Relaxed structures: SiO2

Films of SiO2 with (110) faces were cut to different thicknesses. Each has the bulk's composition, and bare surfaces. The in-plane lattice was held at the bulk's, and all atoms relaxed.

SiO2 (C2221), relaxed in LDA (GPAW):
{"group": "C222_1", "cell": {"a": 4.873, "b": 8.806, "c": 8.129}, "sites": [["O", "4a", 0.2167, 0.5, 0.5], ["O", "4b", 0, 0.3486, 0.25], ["O", "8c", 0.1443, 0.2838, 0.9437], ["Si", "8c", 0.105, 0.3367, 0.4371]]}
